BaLaNiO4 (Cmcm)

This crystal was modelled from SrLaNiO4 (I4mm) by rearranging the Sr and La atoms into a pattern of space group Cmcm, then replacing Sr by Ba.

Method
Structure relaxed by r2SCAN in the program VASP. Relaxed separately: PBEsol (Quantum ESPRESSO).

Computing times, on virtual CPUs of a shared Intel Xeon server
Method | k-points | One run
r2SCAN (VASP) | 6×6×6 | not given
r2SCAN (GPAW) | 6×6×6 | 31 min on 8 CPUs
PBEsol (Quantum ESPRESSO) | 6×6×6 | not given
r2SCAN-L (VASP) | 6×6×6 | not given
PBEsol+DMFT (w2dynamics) | 8×6×8 | not given
One run is the wall time to compute the 14-atom cell from scratch, at fixed geometry with those k-points, plus any analysis of its bands, orbitals and charges, which differs between methods. DMFT's k-points and times are for primitive cells, which can have fewer atoms, and one run covers its bands and all the iterations of its loop.

A machine-learned potential finds that this structure, once disturbed, distorts and gains at least 6 meV per atom. The properties listed below are for a state with no moment on Ni. The density of states is a broadened average over interpolated bands, and can be 20% or more from the value at the Fermi level itself. The k-mesh alone can make changes of about 3% in the density of states, so its trend here is hardly resolved. A review of the runs doubts the density of states from PBEsol (Quantum ESPRESSO), as the average over energy may be far from the value at the Fermi level itself, and can even change the other way.

Structure
The crystal is orthorhombic (Cmcm). Its primitive cell in fractional coordinates:
a, b, c = 5.516, 5.532, 6.853 Å; α, β, γ = 90°, 66.27°, 90°
O 0.4654 0 0.0692
O 0.9886 0.5 0.0228
O 0.3069 0.5 0.3861
O 0.7837 0 0.4325
O 0.8862 0.25 0.7277
O 0.3862 0.75 0.7277
O 0.3862 0.25 0.7277
O 0.8862 0.75 0.7277
Ni 0.1387 0.5 0.7226
Ni 0.6336 0 0.7327
Ba 0.9874 0 0.0253
Ba 0.785 0.5 0.4301
La 0.5062 0.5 0.9876
La 0.2661 0 0.4677

Properties
Property | Method and value
Formation energy (eV/atom) | r2SCAN gives −2.595, PBEsol gives −2.368
Volume per atom (Å³) | r2SCAN gives 13.67, PBEsol gives 13.44
Density of states within 0.4 eV of E_F (states/eV per atom) | r2SCAN gives 0.16, PBEsol gives 0.20

It has no band gap in r2SCAN, and the states at the Fermi level are mainly Ni d. The hybrid HSE06 in the program VASP has no result, as it failed a test of convergence. Dynamical mean-field theory (PBEsol+DMFT in w2dynamics; U = 8.9 eV and J = 0.93 eV on Ni d; a static U of 8 eV on O p; no 4f states) describes the paramagnet at 600 K. Such results depend on U and J, and some true Mott insulators stay metals. The paramagnet is a metal whose quasiparticles are damped, so its mass enhancement is rough. It has a mass enhancement of 2.5 and no large unscreened d moment.

Experiment
A sample of this composition has been made, with a cell that fits I4/mmm (Schilling et al., 2008).

Stability
At 0 K, the machine-learned potential PET-OMAD-S finds it unstable, with imaginary vibration at the zone centre (down to 37i cm⁻¹).